Relaxed structures: AlAsSiSe

In AlAsSiSe, every Si atom was replaced by Ge or Sn. Each began in the structure of AlAsSiSe, and the atoms and the lattice relaxed within its symmetry.

AlAsGeSe (P3m1), relaxed in rVV10 (our DFT code):
{"group": "P3m1", "cell": {"a": 3.858, "c": 7.895}, "sites": [["Al", "1a", 0, 0, 0.0175], ["As", "1c", "2/3", "1/3", 0.5561], ["Ge", "1a", 0, 0, 0.7024], ["Se", "1b", "1/3", "2/3", 0.1577]]}

AlAsGeSe (P3m1), relaxed in r2SCAN+D3(BJ) (our DFT code):
{"group": "P3m1", "cell": {"a": 3.766, "c": 7.995}, "sites": [["Al", "1a", 0, 0, 0.0126], ["As", "1c", "2/3", "1/3", 0.5649], ["Ge", "1a", 0, 0, 0.7063], ["Se", "1b", "1/3", "2/3", 0.1499]]}

AlAsGeSe (P3m1), relaxed in PBEsol+D3(BJ) (GPAW):
{"group": "P3m1", "cell": {"a": 3.745, "c": 7.545}, "sites": [["Al", "1a", 0, 0, 0.0211], ["As", "1c", "2/3", "1/3", 0.5452], ["Ge", "1a", 0, 0, 0.6971], ["Se", "1b", "1/3", "2/3", 0.1703]]}

AlAsGeSe (P3m1), relaxed in optB88-vdW (CP2K):
{"group": "P3m1", "cell": {"a": 3.842, "c": 7.956}, "sites": [["Al", "1a", 0, 0, 0.0159], ["As", "1c", "2/3", "1/3", 0.5584], ["Ge", "1a", 0, 0, 0.7046], ["Se", "1b", "1/3", "2/3", 0.1547]]}

AlAsSnSe (P3m1), relaxed in rVV10 (our DFT code):
{"group": "P3m1", "cell": {"a": 4.02, "c": 7.999}, "sites": [["Al", "1a", 0, 0, 0.0351], ["As", "1c", "2/3", "1/3", 0.5365], ["Se", "1b", "1/3", "2/3", 0.1639], ["Sn", "1a", 0, 0, 0.6982]]}

AlAsSnSe (P3m1), relaxed in r2SCAN+D3(BJ) (our DFT code):
{"group": "P3m1", "cell": {"a": 3.921, "c": 8.135}, "sites": [["Al", "1a", 0, 0, 0.0294], ["As", "1c", "2/3", "1/3", 0.5462], ["Se", "1b", "1/3", "2/3", 0.1551], ["Sn", "1a", 0, 0, 0.703]]}

AlAsSnSe (P3m1), relaxed in PBEsol+D3(BJ) (GPAW) (doubtful: it relaxed to a cell whose proportions differ from the given one's by over 8%):
{"group": "P3m1", "cell": {"a": 3.904, "c": 7.57}, "sites": [["Al", "1a", 0, 0, 0.0404], ["As", "1c", "2/3", "1/3", 0.5231], ["Se", "1b", "1/3", "2/3", 0.1776], ["Sn", "1a", 0, 0, 0.6927]]}

AlAsSnSe (P3m1), relaxed in optB88-vdW (CP2K):
{"group": "P3m1", "cell": {"a": 4.005, "c": 8.082}, "sites": [["Al", "1a", 0, 0, 0.0324], ["As", "1c", "2/3", "1/3", 0.5407], ["Se", "1b", "1/3", "2/3", 0.1602], ["Sn", "1a", 0, 0, 0.7004]]}

AlAsGeSe (P3m1), held on the lattice of AlAsSiSe, relaxed in HSE06+D3 (VASP):
{"group": "P3m1", "cell": {"a": 3.705, "c": 8.165}, "sites": [["Al", "1a", 0, 0, 0.0094], ["As", "1c", "2/3", "1/3", 0.568], ["Ge", "1a", 0, 0, 0.7086], ["Se", "1b", "1/3", "2/3", 0.1477]]}

AlAsGeSe (P3m1), held on the lattice of AlAsSiSe, relaxed in rVV10 (our DFT code):
{"group": "P3m1", "cell": {"a": 3.786, "c": 7.936}, "sites": [["Al", "1a", 0, 0, 0.016], ["As", "1c", "2/3", "1/3", 0.5549], ["Ge", "1a", 0, 0, 0.7032], ["Se", "1b", "1/3", "2/3", 0.1597]]}

AlAsGeSe (P3m1), held on the lattice of AlAsSiSe, relaxed in r2SCAN+D3(BJ) (our DFT code):
{"group": "P3m1", "cell": {"a": 3.712, "c": 8.004}, "sites": [["Al", "1a", 0, 0, 0.012], ["As", "1c", "2/3", "1/3", 0.563], ["Ge", "1a", 0, 0, 0.7064], ["Se", "1b", "1/3", "2/3", 0.1524]]}

AlAsGeSe (P3m1), held on the lattice of AlAsSiSe, relaxed in PBEsol+D3(BJ) (GPAW):
{"group": "P3m1", "cell": {"a": 3.683, "c": 7.62}, "sites": [["Al", "1a", 0, 0, 0.019], ["As", "1c", "2/3", "1/3", 0.545], ["Ge", "1a", 0, 0, 0.6986], ["Se", "1b", "1/3", "2/3", 0.1711]]}

AlAsGeSe (P3m1), held on the lattice of AlAsSiSe, relaxed in optB88-vdW (CP2K):
{"group": "P3m1", "cell": {"a": 3.771, "c": 7.969}, "sites": [["Al", "1a", 0, 0, 0.015], ["As", "1c", "2/3", "1/3", 0.5564], ["Ge", "1a", 0, 0, 0.7048], ["Se", "1b", "1/3", "2/3", 0.1575]]}
